Relaxed structures: YNb2Ru3

In YNb2Ru3, every Y atom was replaced by Ca or Sc. Each began in the structure of YNb2Ru3, and the atoms and the lattice relaxed within its symmetry.

YNb2Ru3 (P4/mmm), relaxed in PBEsol (our DFT code):
{"group": "P4/mmm", "cell": {"a": 3.142, "c": 10.181}, "sites": [["Nb", "2g", 0, 0, 0.3406], ["Ru", "1d", 0.5, 0.5, 0.5], ["Ru", "2h", 0.5, 0.5, 0.201], ["Y", "1a", 0, 0, 0]]}

YNb2Ru3 (P4/mmm), relaxed in OFR2 (VASP):
{"group": "P4/mmm", "cell": {"a": 3.15, "c": 10.223}, "sites": [["Nb", "2g", 0, 0, 0.3407], ["Ru", "1d", 0.5, 0.5, 0.5], ["Ru", "2h", 0.5, 0.5, 0.2027], ["Y", "1a", 0, 0, 0]]}

YNb2Ru3 (P4/mmm), relaxed in rev-vdW-DF2 (CP2K):
{"group": "P4/mmm", "cell": {"a": 3.168, "c": 10.211}, "sites": [["Nb", "2g", 0, 0, 0.3405], ["Ru", "1d", 0.5, 0.5, 0.5], ["Ru", "2h", 0.5, 0.5, 0.1999], ["Y", "1a", 0, 0, 0]]}

CaNb2Ru3 (P4/mmm), relaxed in OFR2 (VASP):
{"group": "P4/mmm", "cell": {"a": 3.172, "c": 10.113}, "sites": [["Ca", "1a", 0, 0, 0], ["Nb", "2g", 0, 0, 0.3388], ["Ru", "1d", 0.5, 0.5, 0.5], ["Ru", "2h", 0.5, 0.5, 0.2066]]}

CaNb2Ru3 (P4/mmm), relaxed in rev-vdW-DF2 (CP2K):
{"group": "P4/mmm", "cell": {"a": 3.188, "c": 10.131}, "sites": [["Ca", "1a", 0, 0, 0], ["Nb", "2g", 0, 0, 0.3385], ["Ru", "1d", 0.5, 0.5, 0.5], ["Ru", "2h", 0.5, 0.5, 0.2049]]}

ScNb2Ru3 (P4/mmm), relaxed in r2SCAN (our DFT code):
{"group": "P4/mmm", "cell": {"a": 3.167, "c": 9.536}, "sites": [["Nb", "2g", 0, 0, 0.3332], ["Ru", "1d", 0.5, 0.5, 0.5], ["Ru", "2h", 0.5, 0.5, 0.1752], ["Sc", "1a", 0, 0, 0]]}

ScNb2Ru3 (P4/mmm), relaxed in OFR2 (VASP):
{"group": "P4/mmm", "cell": {"a": 3.154, "c": 9.491}, "sites": [["Nb", "2g", 0, 0, 0.3335], ["Ru", "1d", 0.5, 0.5, 0.5], ["Ru", "2h", 0.5, 0.5, 0.1753], ["Sc", "1a", 0, 0, 0]]}

ScNb2Ru3 (P4/mmm), relaxed in rev-vdW-DF2 (CP2K):
{"group": "P4/mmm", "cell": {"a": 3.166, "c": 9.518}, "sites": [["Nb", "2g", 0, 0, 0.333], ["Ru", "1d", 0.5, 0.5, 0.5], ["Ru", "2h", 0.5, 0.5, 0.1738], ["Sc", "1a", 0, 0, 0]]}

ScNb2Ru3 (P4/mmm), held on the lattice of YNb2Ru3, relaxed in PBEsol (our DFT code):
{"group": "P4/mmm", "cell": {"a": 3.142, "c": 10.18}, "sites": [["Nb", "2g", 0, 0, 0.333], ["Ru", "1d", 0.5, 0.5, 0.5], ["Ru", "2h", 0.5, 0.5, 0.1819], ["Sc", "1a", 0, 0, 0]]}

ScNb2Ru3 (P4/mmm), held on the lattice of YNb2Ru3, relaxed in r2SCAN (our DFT code):
{"group": "P4/mmm", "cell": {"a": 3.164, "c": 10.35}, "sites": [["Nb", "2g", 0, 0, 0.3337], ["Ru", "1d", 0.5, 0.5, 0.5], ["Ru", "2h", 0.5, 0.5, 0.1853], ["Sc", "1a", 0, 0, 0]]}

ScNb2Ru3 (P4/mmm), held on the lattice of YNb2Ru3, relaxed in OFR2 (VASP):
{"group": "P4/mmm", "cell": {"a": 3.15, "c": 10.229}, "sites": [["Nb", "2g", 0, 0, 0.3335], ["Ru", "1d", 0.5, 0.5, 0.5], ["Ru", "2h", 0.5, 0.5, 0.1834], ["Sc", "1a", 0, 0, 0]]}

ScNb2Ru3 (P4/mmm), held on the lattice of YNb2Ru3, relaxed in rev-vdW-DF2 (CP2K):
{"group": "P4/mmm", "cell": {"a": 3.168, "c": 10.212}, "sites": [["Nb", "2g", 0, 0, 0.3325], ["Ru", "1d", 0.5, 0.5, 0.5], ["Ru", "2h", 0.5, 0.5, 0.1801], ["Sc", "1a", 0, 0, 0]]}
